Relaxed structures: CoPt3GeSi3

A uniaxial stress strained CoPt3GeSi3 along [100]. Positive strain is tensile. Indices refer to the conventional cell of the ordered crystal (Pm). The atoms and the rest of the lattice relaxed, so that the only stress is the imposed one.

CoPt3GeSi3 (Pm), -1.5% uniaxial strain along [100], relaxed in PBE (VASP):
{"group": "Pm", "cell": {"a": 5.421, "b": 3.594, "c": 6.027, "beta": 90.63}, "sites": [["Co", "1b", 0.5013, 0.5, 0.7016], ["Ge", "1a", 0.2034, 0, 0.5999], ["Pt", "1a", 0.5039, 0, 0.3031], ["Pt", "1a", 0.9956, 0, 0.1926], ["Pt", "1b", 0.9869, 0.5, 0.8091], ["Si", "1a", 0.6667, 0, 0.9021], ["Si", "1b", 0.3321, 0.5, 0.0657], ["Si", "1b", 0.8101, 0.5, 0.426]]}

CoPt3GeSi3 (Pm), -0.75% uniaxial strain along [100], relaxed in PBE (VASP):
{"group": "Pm", "cell": {"a": 5.462, "b": 3.58, "c": 6.018, "beta": 90.67}, "sites": [["Co", "1b", 0.5022, 0.5, 0.701], ["Ge", "1a", 0.2033, 0, 0.5991], ["Pt", "1a", 0.5038, 0, 0.3032], ["Pt", "1a", 0.995, 0, 0.1931], ["Pt", "1b", 0.9869, 0.5, 0.8096], ["Si", "1a", 0.6667, 0, 0.9027], ["Si", "1b", 0.332, 0.5, 0.0649], ["Si", "1b", 0.8101, 0.5, 0.4265]]}

CoPt3GeSi3 (Pm), +0.75% uniaxial strain along [100], relaxed in PBE (VASP):
{"group": "Pm", "cell": {"a": 5.545, "b": 3.552, "c": 6.002, "beta": 90.76}, "sites": [["Co", "1b", 0.5039, 0.5, 0.7], ["Ge", "1a", 0.2034, 0, 0.5975], ["Pt", "1a", 0.5035, 0, 0.3034], ["Pt", "1a", 0.9937, 0, 0.1942], ["Pt", "1b", 0.9869, 0.5, 0.8105], ["Si", "1a", 0.667, 0, 0.9037], ["Si", "1b", 0.3319, 0.5, 0.0631], ["Si", "1b", 0.8098, 0.5, 0.4276]]}

CoPt3GeSi3 (Pm), +1.5% uniaxial strain along [100], relaxed in PBE (VASP):
{"group": "Pm", "cell": {"a": 5.586, "b": 3.536, "c": 5.997, "beta": 90.8}, "sites": [["Co", "1b", 0.5048, 0.5, 0.6996], ["Ge", "1a", 0.2035, 0, 0.5967], ["Pt", "1a", 0.5033, 0, 0.3034], ["Pt", "1a", 0.993, 0, 0.1948], ["Pt", "1b", 0.9868, 0.5, 0.8109], ["Si", "1a", 0.6671, 0, 0.9043], ["Si", "1b", 0.3318, 0.5, 0.0622], ["Si", "1b", 0.8097, 0.5, 0.4282]]}

CoPt3GeSi3 (Pm), +1.5% uniaxial strain along [100], other dimensions held, relaxed in PBE (VASP):
{"group": "Pm", "cell": {"a": 5.586, "b": 3.566, "c": 6.009, "beta": 90.72}, "sites": [["Co", "1b", 0.5053, 0.5, 0.7002], ["Ge", "1a", 0.2037, 0, 0.5977], ["Pt", "1a", 0.5023, 0, 0.3027], ["Pt", "1a", 0.992, 0, 0.1947], ["Pt", "1b", 0.9877, 0.5, 0.8106], ["Si", "1a", 0.6679, 0, 0.9036], ["Si", "1b", 0.3316, 0.5, 0.0632], ["Si", "1b", 0.8093, 0.5, 0.4273]]}
